Relaxed structures: Pd5Bi

In Pd5Bi, every Bi atom was replaced by P or Ge. Each began in the structure of Pd5Bi, and the atoms and the lattice relaxed within its symmetry.

Pd5Bi (Cmme), relaxed in r2SCAN (our DFT code):
{"group": "Cmme", "cell": {"a": 5.732, "b": 7.895, "c": 8.686}, "sites": [["Bi", "4g", 0, 0.25, 0.1772], ["Pd", "4a", 0.25, 0, 0], ["Pd", "4g", 0, 0.25, 0.5059], ["Pd", "4g", 0, 0.25, 0.8273], ["Pd", "8l", 0.25, 0, 0.3391]]}

Pd5Bi (Cmme), relaxed in vdW-DF3-opt1 (Quantum ESPRESSO):
{"group": "Cmme", "cell": {"a": 5.709, "b": 7.867, "c": 8.675}, "sites": [["Bi", "4g", 0, 0.25, 0.1754], ["Pd", "4a", 0.25, 0, 0], ["Pd", "4g", 0, 0.25, 0.5065], ["Pd", "4g", 0, 0.25, 0.8262], ["Pd", "8l", 0.25, 0, 0.34]]}

Pd5P (Cmme), unstable to distortion according to a learned potential, relaxed in PBEsol (our DFT code):
{"group": "Cmme", "cell": {"a": 5.573, "b": 7.293, "c": 8.479}, "sites": [["P", "4g", 0, 0.25, 0.2152], ["Pd", "4a", 0.25, 0, 0], ["Pd", "4g", 0, 0.25, 0.5023], ["Pd", "4g", 0, 0.25, 0.8413], ["Pd", "8l", 0.25, 0, 0.3239]]}

Pd5P (Cmme), unstable to distortion according to a learned potential, relaxed in vdW-DF3-opt1 (Quantum ESPRESSO):
{"group": "Cmme", "cell": {"a": 5.613, "b": 7.341, "c": 8.531}, "sites": [["P", "4g", 0, 0.25, 0.2162], ["Pd", "4a", 0.25, 0, 0], ["Pd", "4g", 0, 0.25, 0.5034], ["Pd", "4g", 0, 0.25, 0.8411], ["Pd", "8l", 0.25, 0, 0.3242]]}

Pd5Ge (Cmme), unstable to distortion according to a learned potential, relaxed in PBEsol (our DFT code):
{"group": "Cmme", "cell": {"a": 5.566, "b": 7.346, "c": 8.497}, "sites": [["Ge", "4g", 0, 0.25, 0.1762], ["Pd", "4a", 0.25, 0, 0], ["Pd", "4g", 0, 0.25, 0.4999], ["Pd", "4g", 0, 0.25, 0.8352], ["Pd", "8l", 0.25, 0, 0.3285]]}

Pd5Ge (Cmme), unstable to distortion according to a learned potential, relaxed in vdW-DF3-opt1 (Quantum ESPRESSO):
{"group": "Cmme", "cell": {"a": 5.594, "b": 7.363, "c": 8.538}, "sites": [["Ge", "4g", 0, 0.25, 0.1775], ["Pd", "4a", 0.25, 0, 0], ["Pd", "4g", 0, 0.25, 0.4999], ["Pd", "4g", 0, 0.25, 0.8359], ["Pd", "8l", 0.25, 0, 0.3282]]}
